Relaxed structures from a DFT study of In on C's site in SiC (F-43m)

They can include metastable forms and reference structures, such as a clean host or a free molecule. Learned potentials proposed many of the starting structures, and made any amorphous part.

A periodic cell (C35InSi36, charge -1), relaxed in r2SCAN:
72
Lattice="0 -4.3567 8.7134 8.7134 0 4.3567 -4.3567 8.7134 0" pbc="T T T"
In 1.09 1.078 1.089
C -1.169 3.361 1.08
Si -2.22 4.405 2.184
Si 0.038 6.484 2.178
Si 2.392 -0.221 2.399
Si -0.2 2.413 2.389
C -1.148 1.095 3.343
C 3.357 1.093 3.349
C 1.106 3.366 3.342
C -1.09 5.443 3.283
C 3.267 5.442 3.266
C 1.093 7.608 3.267
C 1.083 -1.174 3.361
Si 2.191 2.202 4.349
Si 0 0.006 4.364
Si 4.408 0.001 4.398
Si 6.532 2.188 4.358
Si -0.003 4.386 4.404
Si 4.356 4.369 4.357
Si -2.178 6.493 4.411
Si 2.155 6.493 4.357
C 1.095 1.126 5.409
C 3.282 -1.089 5.45
C 5.484 1.097 5.477
C -1.094 3.27 5.451
C 3.281 3.278 5.452
C -3.275 5.41 5.484
C 1.088 5.445 5.455
C 5.413 5.48 5.454
C 3.185 7.553 5.452
Si -0.009 -2.18 6.527
Si 2.184 0.049 6.483
Si -0.003 2.185 6.525
Si 4.37 2.192 6.539
Si -2.185 4.336 6.55
Si 2.179 4.359 6.538
Si 0.035 6.533 6.518
Si 4.335 6.543 6.548
Si 6.55 0.006 6.552
C 1.08 -1.002 7.526
C -1.033 5.438 7.549
C 5.451 -1.086 7.62
C -1.089 1.092 7.611
C 3.279 1.097 7.607
C -3.276 3.175 7.556
C 1.091 3.257 7.615
C 5.441 3.281 7.635
C 3.257 5.442 7.638
Si 2.382 -1.948 8.497
Si 6.524 -2.174 8.71
Si 0.002 0.013 8.703
Si 4.401 0.033 8.701
Si -2.185 2.169 8.712
Si 2.182 2.169 8.699
Si 6.513 2.185 8.748
Si -0.013 4.347 8.694
Si 4.346 4.353 8.724
C 5.407 -3.273 9.769
C 7.613 -1.089 9.8
C 3.357 -1.013 9.803
C 1.123 1.057 9.795
C 5.447 1.094 9.793
C -1.011 3.176 9.797
C 3.252 3.255 9.795
Si 2.128 4.353 10.846
Si 4.364 -2.177 10.887
Si 2.2 -0.003 10.887
Si 6.531 0.008 10.886
Si 4.346 2.135 10.861
C 7.532 -3.264 11.895
C 5.446 -1.079 11.982
Si 4.139 4.15 12.858

A periodic cell (C35InSi36, charge -1, atomic moments summing to 0.9 μB), relaxed in r2SCAN:
72
Lattice="0 -4.3567 8.7134 8.7134 0 4.3567 -4.3567 8.7134 0" pbc="T T T"
In 1.105 1.091 1.106
C -1.169 3.357 1.082
Si -2.224 4.406 2.194
Si 0.04 6.484 2.187
Si 2.43 -0.226 2.433
Si -0.266 2.397 2.412
C 1.101 3.322 3.316
C -1.088 5.44 3.286
C 3.264 5.434 3.26
C 1.096 7.609 3.265
C 1.086 -1.164 3.359
C -1.169 1.086 3.372
C 3.368 1.097 3.363
Si 2.169 6.503 4.341
Si -0.003 0.003 4.367
Si 4.418 -0.004 4.4
Si 2.196 2.194 4.353
Si 6.526 2.201 4.352
Si -0.002 4.372 4.389
Si 4.351 4.361 4.353
Si -2.17 6.501 4.409
C 3.289 -1.088 5.45
C 1.093 1.121 5.416
C 1.114 5.441 5.437
C 5.49 1.101 5.478
C -1.094 3.268 5.455
C 3.279 3.274 5.451
C -3.276 5.42 5.479
C 5.413 5.477 5.45
C 3.216 7.582 5.458
Si -0.013 -2.167 6.524
Si 2.192 0.045 6.488
Si -0.002 2.186 6.534
Si 4.37 2.196 6.542
Si -2.177 4.346 6.542
Si 2.189 4.353 6.542
Si 0.053 6.54 6.502
Si 6.549 0.01 6.56
Si 4.347 6.547 6.554
C 1.08 -1.012 7.533
C -1.006 5.428 7.524
C 5.454 -1.085 7.618
C -1.093 1.094 7.617
C 3.279 1.098 7.609
C -3.271 3.214 7.58
C 1.094 3.259 7.616
C 5.435 3.282 7.639
C 3.26 5.448 7.634
Si 2.411 -1.967 8.435
Si 6.527 -2.17 8.707
Si -0.002 0.005 8.7
Si 4.385 0.024 8.696
Si -2.18 2.176 8.717
Si 2.182 2.171 8.696
Si -0.009 4.341 8.692
Si 4.341 4.357 8.721
Si 6.494 2.193 8.762
C 5.406 -3.268 9.77
C 7.611 -1.085 9.799
C 3.328 -1.044 9.797
C 1.119 1.055 9.793
C 5.428 1.092 9.817
C -1.013 3.179 9.799
C 3.25 3.259 9.791
Si 2.124 4.348 10.841
Si 4.36 -2.176 10.893
Si 2.191 -0.018 10.884
Si 6.532 0.001 10.898
Si 4.332 2.152 10.873
C 7.528 -3.246 11.887
C 5.439 -1.08 11.98
Si 4.091 4.16 12.812

A periodic cell (C35InSi36, charge +1), relaxed in r2SCAN:
72
Lattice="0 -4.3567 8.7134 8.7134 0 4.3567 -4.3567 8.7134 0" pbc="T T T"
C -1.166 3.35 1.086
In 1.164 1.153 1.155
Si -2.227 4.415 2.198
Si 0.053 6.483 2.188
Si -0.323 2.389 2.432
Si 2.452 -0.225 2.457
C 1.106 3.288 3.29
C -1.079 5.439 3.288
C 3.27 5.437 3.265
C 1.112 7.615 3.273
C 1.1 -1.158 3.366
C -1.181 1.08 3.389
C 3.39 1.095 3.38
Si 2.183 6.509 4.343
Si 0.005 0.005 4.382
Si 4.437 0 4.418
Si 2.208 2.184 4.366
Si 6.513 2.205 4.363
Si 0.004 4.37 4.389
Si 4.359 4.367 4.364
Si -2.161 6.497 4.42
C 1.098 1.123 5.421
C 1.142 5.442 5.427
C 3.301 -1.089 5.456
C 5.493 1.106 5.489
C -1.09 3.268 5.459
C 3.285 3.276 5.453
C -3.27 5.426 5.483
C 5.421 5.482 5.454
C 3.256 7.631 5.461
Si -0.007 -2.159 6.513
Si 2.199 0.055 6.482
Si 0.007 2.187 6.537
Si 4.374 2.195 6.546
Si -2.17 4.356 6.535
Si 2.202 4.356 6.543
Si 0.073 6.536 6.494
Si 6.54 0.019 6.568
Si 4.366 6.551 6.56
C 1.085 -1.011 7.533
C -0.982 5.421 7.517
C 5.458 -1.085 7.624
C -1.09 1.102 7.625
C 3.283 1.097 7.617
C -3.269 3.263 7.624
C 1.105 3.262 7.619
C 5.438 3.287 7.646
C 3.268 5.46 7.634
Si 2.427 -1.973 8.381
Si 6.536 -2.167 8.714
Si 0.004 0.016 8.707
Si 4.384 0.023 8.704
Si -2.172 2.18 8.738
Si 2.187 2.171 8.705
Si 0.012 4.343 8.701
Si 4.348 4.369 8.729
Si 6.483 2.194 8.78
C 5.419 -3.261 9.776
C 3.307 -1.074 9.801
C 7.613 -1.077 9.806
C 1.123 1.057 9.796
C 5.419 1.096 9.844
C -1.002 3.19 9.811
C 3.256 3.269 9.801
Si 2.126 4.358 10.839
Si 4.373 -2.185 10.899
Si 2.189 -0.011 10.879
Si 6.533 0.009 10.906
Si 4.33 2.161 10.882
C 7.533 -3.229 11.898
C 5.439 -1.074 11.984
Si 4.095 4.219 12.821

A periodic cell (C35InSi36, charge +1, atomic moments summing to 1.3 μB), relaxed in r2SCAN:
72
Lattice="0 -4.3567 8.7134 8.7134 0 4.3567 -4.3567 8.7134 0" pbc="T T T"
In 1.091 1.143 1.097
C -1.166 3.345 1.087
Si -2.231 4.405 2.19
Si 0.04 6.479 2.179
Si 2.432 -0.254 2.419
Si -0.281 2.41 2.446
C 1.08 -1.139 3.327
C 3.328 1.098 3.316
C 1.096 3.331 3.326
C -1.094 5.445 3.281
C 3.263 5.435 3.261
C 1.093 7.611 3.261
C -1.183 1.084 3.37
Si 2.156 6.49 4.344
Si -0.011 0.01 4.377
Si 4.41 -0.001 4.392
Si 2.182 2.195 4.362
Si 6.521 2.193 4.363
Si -0.007 4.383 4.401
Si 4.352 4.359 4.354
Si -2.173 6.5 4.408
C 3.285 -1.085 5.443
C 1.087 1.115 5.421
C 3.277 3.271 5.445
C 1.112 5.441 5.44
C 5.415 5.473 5.445
C 5.47 1.101 5.466
C -1.096 3.27 5.456
C -3.276 5.427 5.472
C 3.206 7.576 5.455
Si -0.002 -2.174 6.525
Si 2.191 0.048 6.488
Si -0.003 2.183 6.533
Si 4.365 2.194 6.538
Si -2.176 4.352 6.535
Si 2.188 4.352 6.537
Si 0.06 6.54 6.495
Si 4.34 6.531 6.542
Si 6.532 0.012 6.552
C -0.995 5.43 7.526
C 5.455 -1.084 7.62
C 1.089 -1.028 7.552
C -1.088 1.089 7.62
C 3.28 1.096 7.612
C -3.271 3.212 7.579
C 1.097 3.256 7.616
C 5.432 3.282 7.639
C 3.261 5.447 7.631
Si 2.46 -1.953 8.439
Si 6.534 -2.172 8.708
Si 0 0.006 8.707
Si 4.399 0.036 8.7
Si -2.184 2.159 8.712
Si 2.182 2.168 8.7
Si 0.014 4.349 8.69
Si 4.342 4.359 8.723
Si 6.487 2.194 8.769
C 5.425 -3.266 9.777
C 7.617 -1.091 9.806
C 3.344 -1.031 9.803
C 1.111 1.058 9.792
C 5.436 1.091 9.822
C -1.027 3.2 9.79
C 3.253 3.259 9.796
Si 2.133 4.349 10.844
Si 4.376 -2.172 10.882
Si 2.187 -0.009 10.884
Si 6.534 0.001 10.896
Si 4.334 2.14 10.863
C 7.561 -3.258 11.926
C 5.444 -1.085 11.982
Si 4.105 4.117 12.833

A periodic cell (C35InSi36, charge +3), relaxed in r2SCAN:
72
Lattice="0 -4.3567 8.7134 8.7134 0 4.3567 -4.3567 8.7134 0" pbc="T T T"
In 1.118 1.273 1.118
C -1.165 3.332 1.089
Si -2.245 4.404 2.193
Si 0.046 6.477 2.181
Si 2.471 -0.297 2.432
Si -0.368 2.411 2.496
C 1.073 -1.1 3.282
C 3.286 1.102 3.273
C 1.091 3.294 3.298
C -1.096 5.446 3.271
C 3.261 5.433 3.261
C 1.093 7.616 3.259
C -1.215 1.068 3.39
Si 2.159 6.491 4.33
Si -0.022 0.011 4.387
Si 4.405 -0.01 4.39
Si 2.171 2.185 4.376
Si 6.508 2.194 4.369
Si 4.349 4.349 4.354
Si -0.014 4.378 4.393
Si -2.165 6.502 4.401
C 3.282 -1.087 5.439
C 1.078 1.101 5.432
C 3.271 3.261 5.439
C 1.133 5.436 5.42
C 5.414 5.467 5.437
C 5.45 1.102 5.457
C -1.097 3.264 5.454
C -3.274 5.44 5.456
C 3.228 7.607 5.463
Si 0.005 -2.175 6.518
Si 2.195 0.045 6.496
Si -0.003 2.182 6.541
Si 4.354 2.192 6.539
Si 2.196 4.347 6.534
Si -2.168 4.361 6.52
Si 0.081 6.537 6.474
Si 4.341 6.52 6.534
Si 6.509 0.013 6.554
C -0.965 5.414 7.506
C 1.09 -1.063 7.589
C 5.45 -1.089 7.622
C -1.088 1.085 7.625
C 3.277 1.09 7.618
C -3.261 3.257 7.614
C 1.104 3.254 7.614
C 5.427 3.277 7.639
C 3.264 5.45 7.625
Si 2.541 -1.947 8.375
Si 6.544 -2.172 8.707
Si -0.003 0.009 8.716
Si 4.398 0.039 8.7
Si -2.184 2.149 8.713
Si 2.185 2.171 8.7
Si 0.041 4.349 8.685
Si 4.341 4.362 8.716
Si 6.463 2.194 8.785
C 5.444 -3.264 9.786
C 3.326 -1.052 9.809
C 7.62 -1.095 9.812
C 1.106 1.064 9.791
C -1.042 3.223 9.777
C 3.258 3.264 9.8
C 5.423 1.089 9.851
Si 2.144 4.344 10.848
Si 4.39 -2.173 10.879
Si 2.18 -0.003 10.883
Si 6.535 -0.005 10.905
Si 4.321 2.145 10.869
C 7.6 -3.247 11.968
C 5.442 -1.093 11.983
Si 4.091 4.103 12.83

A periodic cell (C35InSi36, charge +3, atomic moments summing to 1.2 μB), relaxed in r2SCAN:
72
Lattice="0 -4.3567 8.7134 8.7134 0 4.3567 -4.3567 8.7134 0" pbc="T T T"
C -1.161 3.339 1.073
In 1.168 1.165 1.166
Si -2.243 4.413 2.193
Si 0.052 6.474 2.182
Si 2.458 -0.316 2.459
Si -0.342 2.457 2.45
C 1.077 -1.154 3.338
C -1.158 1.084 3.338
C 3.319 1.088 3.311
C 1.1 3.288 3.282
C -1.089 5.44 3.278
C 3.264 5.433 3.261
C 1.1 7.613 3.266
Si 2.158 6.49 4.336
Si -0.005 0.005 4.383
Si 4.411 -0.008 4.397
Si 2.185 2.181 4.37
Si 6.502 2.194 4.36
Si -0.012 4.378 4.396
Si 4.35 4.351 4.354
Si -2.172 6.487 4.418
C 3.283 -1.09 5.447
C 1.081 1.116 5.421
C 3.271 3.267 5.44
C 1.123 5.437 5.436
C 5.415 5.466 5.44
C 5.461 1.102 5.463
C -1.096 3.268 5.456
C -3.278 5.424 5.471
C 3.246 7.617 5.464
Si -0.004 -2.168 6.506
Si 6.517 0.018 6.547
Si 2.192 0.063 6.476
Si -0.003 2.184 6.538
Si 4.358 2.194 6.535
Si 2.193 4.345 6.54
Si -2.179 4.358 6.525
Si 0.063 6.544 6.493
Si 4.35 6.519 6.549
C 1.075 -1.022 7.546
C 5.455 -1.086 7.621
C -1.095 1.092 7.617
C 3.275 1.096 7.613
C -3.261 3.253 7.618
C 1.094 3.261 7.617
C 5.433 3.278 7.635
C -1.021 5.431 7.555
C 3.261 5.446 7.627
Si 2.454 -1.9 8.371
Si 6.539 -2.174 8.707
Si -0.002 0.025 8.703
Si 4.391 0.035 8.692
Si -2.178 2.152 8.722
Si 2.181 2.174 8.699
Si 0.025 4.346 8.703
Si 4.342 4.36 8.719
Si 6.48 2.2 8.77
C 5.437 -3.264 9.784
C 3.302 -1.071 9.803
C 7.613 -1.086 9.801
C 1.113 1.063 9.788
C 5.432 1.089 9.831
C -1.023 3.196 9.791
C 3.258 3.262 9.8
Si 2.138 4.344 10.844
Si 4.381 -2.187 10.886
Si 2.181 0.002 10.874
Si 6.534 -0.004 10.9
Si 4.325 2.142 10.861
C 7.586 -3.243 11.95
C 5.437 -1.088 11.977
Si 4.081 4.114 12.806

A periodic cell (C35InSi36, atomic moments summing to 0.6 μB), relaxed in r2SCAN:
72
Lattice="0 -4.3567 8.7134 8.7134 0 4.3567 -4.3567 8.7134 0" pbc="T T T"
In 1.114 1.104 1.108
C -1.176 3.353 1.078
Si -2.232 4.407 2.186
Si 0.039 6.474 2.177
Si 2.422 -0.231 2.427
Si -0.27 2.397 2.404
C 1.096 3.321 3.312
C -1.092 5.435 3.282
C 3.26 5.432 3.256
C 1.096 7.604 3.261
C 1.085 -1.172 3.359
C -1.173 1.085 3.362
C 3.368 1.09 3.358
Si 2.192 2.188 4.349
Si 2.163 6.494 4.344
Si -0.004 0.001 4.365
Si 4.419 -0.005 4.4
Si 6.518 2.193 4.352
Si -0.005 4.373 4.391
Si 4.35 4.362 4.353
Si -2.175 6.49 4.412
C 3.288 -1.092 5.446
C 1.09 1.119 5.407
C 3.276 3.271 5.444
C 1.109 5.437 5.435
C 5.41 5.476 5.446
C 3.21 7.583 5.449
C 5.483 1.098 5.474
C -1.098 3.265 5.451
C -3.28 5.415 5.479
Si -0.015 -2.173 6.516
Si 2.187 0.048 6.474
Si -0.004 2.18 6.525
Si 4.367 2.191 6.534
Si -2.184 4.344 6.537
Si 2.185 4.351 6.535
Si 0.051 6.532 6.499
Si 4.345 6.543 6.548
Si 6.54 0.01 6.551
C 1.078 -1.009 7.522
C -1.01 5.426 7.525
C 5.452 -1.087 7.615
C -1.097 1.093 7.612
C 3.276 1.093 7.604
C -3.281 3.212 7.579
C 1.091 3.254 7.611
C 5.431 3.281 7.635
C 3.256 5.446 7.629
Si 2.399 -1.966 8.432
Si 6.524 -2.175 8.705
Si -0.005 0.006 8.696
Si 4.387 0.024 8.695
Si -2.185 2.17 8.717
Si 2.177 2.163 8.695
Si -0.008 4.34 8.692
Si 4.339 4.358 8.722
Si 6.49 2.188 8.759
C 5.407 -3.271 9.766
C 7.607 -1.088 9.796
C 3.328 -1.047 9.792
C 1.115 1.048 9.787
C 5.427 1.089 9.813
C -1.012 3.176 9.798
C 3.245 3.256 9.79
Si 2.118 4.349 10.834
Si 4.36 -2.184 10.884
Si 2.187 -0.017 10.876
Si 6.526 0.002 10.89
Si 4.332 2.143 10.864
C 7.524 -3.253 11.888
C 5.435 -1.082 11.975
Si 4.103 4.174 12.826

A periodic cell (C35InSi36, charge +2, atomic moments summing to 0.6 μB), relaxed in r2SCAN:
72
Lattice="0 -4.3567 8.7134 8.7134 0 4.3567 -4.3567 8.7134 0" pbc="T T T"
C -1.165 3.343 1.084
In 1.139 1.193 1.153
Si -2.235 4.41 2.194
Si 0.051 6.48 2.182
Si 2.452 -0.27 2.44
Si -0.343 2.4 2.455
C 1.085 -1.139 3.332
C 3.336 1.096 3.322
C 1.1 3.29 3.289
C -1.087 5.442 3.279
C 3.266 5.436 3.263
C 1.103 7.616 3.265
C -1.196 1.076 3.386
Si 2.167 6.497 4.336
Si -0.008 0.008 4.385
Si 4.417 -0.002 4.399
Si 2.189 2.185 4.368
Si 6.51 2.2 4.366
Si -0.005 4.373 4.388
Si 4.354 4.357 4.357
Si -2.165 6.498 4.412
C 3.292 -1.086 5.444
C 1.088 1.116 5.423
C 3.278 3.269 5.444
C 1.136 5.439 5.423
C 5.417 5.474 5.445
C 5.47 1.104 5.47
C -1.093 3.268 5.456
C -3.271 5.431 5.472
C 3.24 7.616 5.465
Si 0.003 -2.164 6.515
Si 2.197 0.054 6.485
Si 0.002 2.185 6.538
Si 4.364 2.195 6.54
Si -2.166 4.361 6.528
Si 2.198 4.351 6.537
Si 0.075 6.539 6.483
Si 4.353 6.532 6.549
Si 6.522 0.018 6.561
C 1.09 -1.027 7.55
C -0.974 5.423 7.513
C 5.455 -1.086 7.622
C -1.089 1.094 7.623
C 3.281 1.096 7.615
C -3.263 3.263 7.624
C 1.104 3.259 7.617
C 5.433 3.283 7.641
C 3.265 5.452 7.63
Si 2.476 -1.956 8.383
Si 6.539 -2.169 8.71
Si 0.003 0.013 8.708
Si 4.392 0.033 8.7
Si -2.176 2.162 8.726
Si 2.187 2.172 8.701
Si 0.027 4.348 8.692
Si 4.346 4.365 8.723
Si 6.476 2.196 8.78
C 5.434 -3.262 9.782
C 3.323 -1.057 9.803
C 7.616 -1.086 9.809
C 1.116 1.061 9.791
C 5.423 1.095 9.846
C -1.02 3.204 9.794
C 3.258 3.267 9.802
Si 2.137 4.352 10.844
Si 4.381 -2.177 10.887
Si 2.187 -0.008 10.877
Si 6.535 0.002 10.904
Si 4.327 2.152 10.873
C 7.574 -3.239 11.939
C 5.441 -1.083 11.982
Si 4.085 4.145 12.826

A periodic cell (C35InSi36, charge +2, atomic moments summing to 1.8 μB), relaxed in r2SCAN:
72
Lattice="0 -4.3567 8.7134 8.7134 0 4.3567 -4.3567 8.7134 0" pbc="T T T"
In 1.097 1.097 1.098
C -1.14 3.339 1.086
Si -2.224 4.412 2.197
Si 0.049 6.485 2.188
Si -0.258 2.46 2.448
Si 2.456 -0.266 2.456
C 1.087 -1.14 3.338
C -1.13 1.095 3.332
C 3.338 1.103 3.329
C 1.11 3.333 3.326
C -1.084 5.448 3.288
C 3.272 5.44 3.268
C 1.099 7.615 3.271
Si 0.006 0.013 4.385
Si 4.42 0.002 4.404
Si 2.194 2.198 4.377
Si 6.524 2.192 4.363
Si -0.002 4.392 4.414
Si 4.36 4.362 4.361
Si -2.167 6.498 4.42
Si 2.156 6.49 4.353
C 1.093 1.121 5.431
C 5.428 5.472 5.449
C 3.288 -1.082 5.455
C 5.477 1.106 5.473
C -1.088 3.276 5.463
C 3.282 3.278 5.454
C -3.271 5.43 5.476
C 1.108 5.444 5.46
C 3.218 7.58 5.46
Si -0.001 -2.172 6.522
Si 6.538 0.015 6.547
Si 2.198 0.06 6.492
Si 0.004 2.19 6.543
Si 4.371 2.199 6.543
Si -2.181 4.355 6.538
Si 2.194 4.356 6.549
Si 0.058 6.55 6.512
Si 4.351 6.528 6.548
C 5.463 -1.078 7.627
C 1.086 -1.023 7.564
C -1.084 1.096 7.625
C 3.284 1.102 7.619
C -3.263 3.211 7.581
C 1.097 3.267 7.625
C 5.445 3.284 7.641
C -1.034 5.443 7.575
C 3.269 5.451 7.637
Si 2.447 -1.901 8.448
Si 6.544 -2.169 8.714
Si 0.007 0.027 8.712
Si 4.408 0.045 8.701
Si -2.178 2.162 8.718
Si 2.187 2.178 8.706
Si 0.02 4.356 8.708
Si 4.349 4.362 8.726
Si 6.503 2.203 8.765
C 5.433 -3.259 9.783
C 7.626 -1.082 9.807
C 3.335 -1.032 9.813
C 1.117 1.07 9.798
C 5.455 1.092 9.815
C -1.027 3.209 9.798
C 3.263 3.263 9.801
Si 2.138 4.351 10.845
Si 4.387 -2.171 10.893
Si 2.193 0.012 10.891
Si 6.545 0.004 10.901
Si 4.344 2.139 10.858
C 7.565 -3.253 11.927
C 5.452 -1.079 11.987
Si 4.095 4.104 12.812

A periodic cell (C35InSi36, charge +5), relaxed in r2SCAN:
72
Lattice="0 -4.3567 8.7134 8.7134 0 4.3567 -4.3567 8.7134 0" pbc="T T T"
In 1.126 1.202 1.118
C -1.114 3.293 1.072
Si -2.247 4.41 2.2
Si 0.046 6.483 2.186
Si 2.489 -0.329 2.489
Si -0.372 2.527 2.532
C 1.07 -1.116 3.294
C -1.121 1.078 3.3
C 3.286 1.1 3.282
C 1.104 3.282 3.282
C -1.092 5.443 3.274
C 3.264 5.428 3.26
C 1.092 7.614 3.264
Si 2.149 6.48 4.334
Si -0.002 0.004 4.393
Si 4.41 -0.014 4.396
Si 2.18 2.18 4.39
Si 6.501 2.178 4.356
Si 4.349 4.34 4.351
Si -0.022 4.391 4.414
Si -2.172 6.489 4.412
C 3.276 -1.09 5.447
C 1.074 1.107 5.439
C 3.269 3.264 5.442
C 1.115 5.431 5.447
C 5.426 5.45 5.432
C 5.451 1.101 5.456
C -1.097 3.267 5.459
C -3.28 5.432 5.455
C 3.244 7.603 5.457
Si -0.005 -2.181 6.502
Si 6.513 0.01 6.528
Si 2.2 0.067 6.481
Si 4.354 2.192 6.533
Si 2.196 4.341 6.546
Si -2.193 4.357 6.517
Si 4.348 6.504 6.534
Si 0.07 6.552 6.49
Si -0.006 2.185 6.551
C 1.071 -1.065 7.598
C 5.458 -1.087 7.621
C -1.092 1.087 7.625
C 3.272 1.094 7.62
C -3.258 3.242 7.605
C 1.089 3.266 7.621
C 5.438 3.269 7.632
C -1.059 5.432 7.594
C 3.266 5.445 7.624
Si 2.537 -1.824 8.339
Si 6.551 -2.177 8.707
Si 0.001 0.036 8.712
Si 4.406 0.047 8.683
Si -2.185 2.143 8.712
Si 2.178 2.183 8.7
Si 0.038 4.355 8.709
Si 4.339 4.357 8.713
Si 6.476 2.205 8.776
C 5.447 -3.261 9.787
C 3.286 -1.079 9.817
C 7.623 -1.088 9.803
C 1.101 1.08 9.789
C 5.446 1.077 9.828
C -1.065 3.239 9.781
C 3.263 3.259 9.797
Si 4.325 2.131 10.849
Si 2.142 4.337 10.84
Si 4.398 -2.185 10.886
Si 2.174 0.022 10.879
Si 6.544 -0.013 10.906
C 7.601 -3.251 11.961
C 5.444 -1.094 11.98
Si 4.067 4.066 12.781

A periodic cell (C35InSi36, charge +4, atomic moments summing to 0.6 μB), relaxed in r2SCAN:
72
Lattice="0 -4.3567 8.7134 8.7134 0 4.3567 -4.3567 8.7134 0" pbc="T T T"
In 1.083 1.234 1.078
C -1.135 3.303 1.079
Si -2.244 4.399 2.194
Si 0.039 6.481 2.18
Si 2.462 -0.302 2.453
Si -0.36 2.463 2.52
C 1.067 -1.112 3.287
C -1.175 1.069 3.348
C 3.283 1.099 3.275
C 1.096 3.29 3.293
C -1.095 5.441 3.269
C 3.261 5.427 3.258
C 1.09 7.613 3.258
Si 2.148 6.479 4.327
Si -0.015 0.003 4.388
Si 4.403 -0.014 4.388
Si 2.174 2.181 4.38
Si 6.502 2.18 4.361
Si 4.348 4.34 4.351
Si -0.019 4.383 4.401
Si -2.17 6.494 4.402
C 3.277 -1.091 5.439
C 1.074 1.101 5.432
C 3.269 3.259 5.439
C 1.123 5.431 5.432
C 5.421 5.452 5.432
C 5.448 1.096 5.454
C -1.098 3.262 5.452
C -3.278 5.433 5.452
C 3.236 7.601 5.457
Si 0 -2.18 6.505
Si 6.508 0.009 6.539
Si 2.196 0.053 6.484
Si -0.006 2.18 6.542
Si 4.352 2.188 6.534
Si 2.193 4.34 6.537
Si -2.179 4.356 6.513
Si 0.073 6.541 6.479
Si 4.345 6.506 6.532
C -1.009 5.422 7.541
C 1.08 -1.063 7.585
C 5.452 -1.092 7.618
C -1.091 1.082 7.622
C 3.272 1.088 7.616
C -3.259 3.241 7.601
C 1.094 3.257 7.615
C 5.431 3.269 7.633
C 3.264 5.443 7.622
Si 2.534 -1.891 8.358
Si 6.545 -2.178 8.704
Si -0.001 0.019 8.71
Si 4.399 0.038 8.689
Si -2.186 2.142 8.71
Si 2.178 2.173 8.696
Si 0.036 4.351 8.693
Si 4.339 4.356 8.711
Si 6.468 2.193 8.777
C 5.443 -3.264 9.784
C 3.305 -1.066 9.809
C 7.619 -1.096 9.806
C 1.099 1.071 9.788
C 5.433 1.077 9.835
C -1.063 3.235 9.776
C 3.259 3.258 9.795
Si 2.138 4.336 10.838
Si 4.39 -2.182 10.881
Si 2.173 0.005 10.878
Si 6.537 -0.013 10.904
Si 4.32 2.129 10.851
C 7.602 -3.254 11.963
C 5.443 -1.098 11.98
Si 4.064 4.057 12.781

A periodic cell (C35InSi36, charge +5), relaxed in r2SCAN:
72
Lattice="0 -4.3567 8.7134 8.7134 0 4.3567 -4.3567 8.7134 0" pbc="T T T"
C -1.088 3.266 1.052
Si -2.21 4.37 2.178
Si 0.043 6.476 2.176
Si -0.225 2.382 2.39
Si 2.458 -0.308 2.482
C 3.274 5.418 3.247
C 1.1 7.601 3.249
C 1.076 -1.138 3.286
C -1.099 1.063 3.271
C 3.301 1.092 3.271
C 1.116 3.266 3.256
C -1.082 5.426 3.255
Si 6.518 2.17 4.34
Si 4.363 4.329 4.339
Si 2.147 6.457 4.322
Si 0.003 -0.01 4.366
Si 4.422 -0.019 4.374
Si 2.191 2.178 4.361
Si -0.011 4.354 4.37
Si -2.164 6.47 4.385
C 3.283 -1.102 5.428
C 1.076 1.105 5.411
C 5.465 1.086 5.436
C -1.087 3.259 5.441
C 3.279 3.252 5.427
C -3.272 5.417 5.434
C 1.111 5.403 5.429
C 5.445 5.428 5.423
C 3.238 7.57 5.448
Si 2.202 0.075 6.439
Si 0.005 -2.195 6.478
Si 6.53 0 6.511
Si -0.001 2.178 6.532
Si 4.372 2.181 6.511
Si -2.187 4.343 6.487
Si 2.204 4.327 6.528
Si 0.087 6.543 6.458
Si 4.362 6.484 6.519
C 1.079 -1.07 7.574
C 5.462 -1.097 7.607
C -1.082 1.08 7.61
C 3.281 1.078 7.602
C -3.255 3.246 7.606
C 1.095 3.256 7.605
C 5.451 3.253 7.611
C -1.081 5.432 7.606
C 3.275 5.43 7.608
Si 2.649 -1.68 8.236
Si 6.562 -2.191 8.692
Si 0.007 0.024 8.699
Si 4.443 0.064 8.68
Si -2.178 2.126 8.703
Si 2.182 2.171 8.686
Si 6.518 2.194 8.73
Si 0.051 4.345 8.697
Si 4.353 4.338 8.688
In 1.343 -3.231 9.5
C 5.455 -3.27 9.771
C 3.313 -1.068 9.803
C 7.631 -1.1 9.787
C 1.104 1.075 9.774
C 5.475 1.088 9.814
C -1.075 3.247 9.771
C 3.272 3.246 9.778
Si 4.331 2.121 10.832
Si 2.148 4.323 10.819
Si 4.409 -2.192 10.873
Si 2.18 0.01 10.865
Si 6.557 -0.02 10.892
C 7.608 -3.266 11.941
C 5.457 -1.103 11.964
Si 4.024 4.032 12.77
